NaMg2InSe3S (Cm)

This crystal was modelled from NaMg2InSe4 (I-42m) by replacing 25% of the Se by S in an ordered pattern.

We optimised the atoms and lattice with plane-wave HSE06 in our DFT code, keeping the symmetry. We then ran r2SCAN+D3(BJ) (GPAW) on the result. For comparison we relaxed it with r2SCAN (our DFT code) and the machine-learned potential PET-OMAD-S.

Computing times, on virtual CPUs of a shared AMD EPYC server
Method | k-points | One run
HSE06 (our DFT code) | 5×5×5 | 1.7 min on 4 CPUs
r2SCAN (our DFT code) | 5×5×5 | 88 s on 1 CPU
r2SCAN+D3(BJ) (GPAW) | 5×5×5 | not given
PET-OMAD-S | n/a | under 1 s on 1 CPU
One run is the wall time to compute the 8-atom cell from scratch, at fixed geometry with those k-points, plus any analysis of its bands, orbitals and charges, which differs between methods.

The formation energy's elemental references include the S8 molecule.

Monoclinic, Cm (No. 8), with a = 8.772 Å, b = 8.670 Å, c = 7.196 Å, β = 126.8°
Na 2a (0.020, 0, 0.016)
Mg 4b (0.496, 0.242, 0.493)
S 2a (0.404, 0, 0.269)
Se 4b (0.363, 0.237, 0.732), 2a (0.864, 0, 0.263)
In 2a (0.496, 0, 0.002)

Na has 1 S at 2.71 and 3 Se at 2.81 to 2.82 Å; Mg has 1 S at 2.47 and 3 Se at 2.59 to 2.60 Å; In has 1 S at 2.49 and 3 Se at 2.58 to 2.59 Å.

Band gap (eV): HSE06 gives 3.07, r2SCAN gives 2.67, r2SCAN+D3(BJ) gives 2.65
Formation energy (eV/atom): HSE06 gives −1.189, r2SCAN gives −1.251, PET-OMAD-S gives −1.010
Volume per atom (Å³): HSE06 gives 27.39, r2SCAN gives 27.28, PET-OMAD-S gives 27.10
Bulk modulus (GPa): PET-OMAD-S gives 40
Harmonic-mean electron mass (m_e): r2SCAN gives 0.253
Shear modulus (GPa): PET-OMAD-S gives 11
Debye temperature from elasticity (K): PET-OMAD-S gives 199

In HSE06 the gap is direct.

At 0 K, HSE06 finds no imaginary vibration at the zone centre.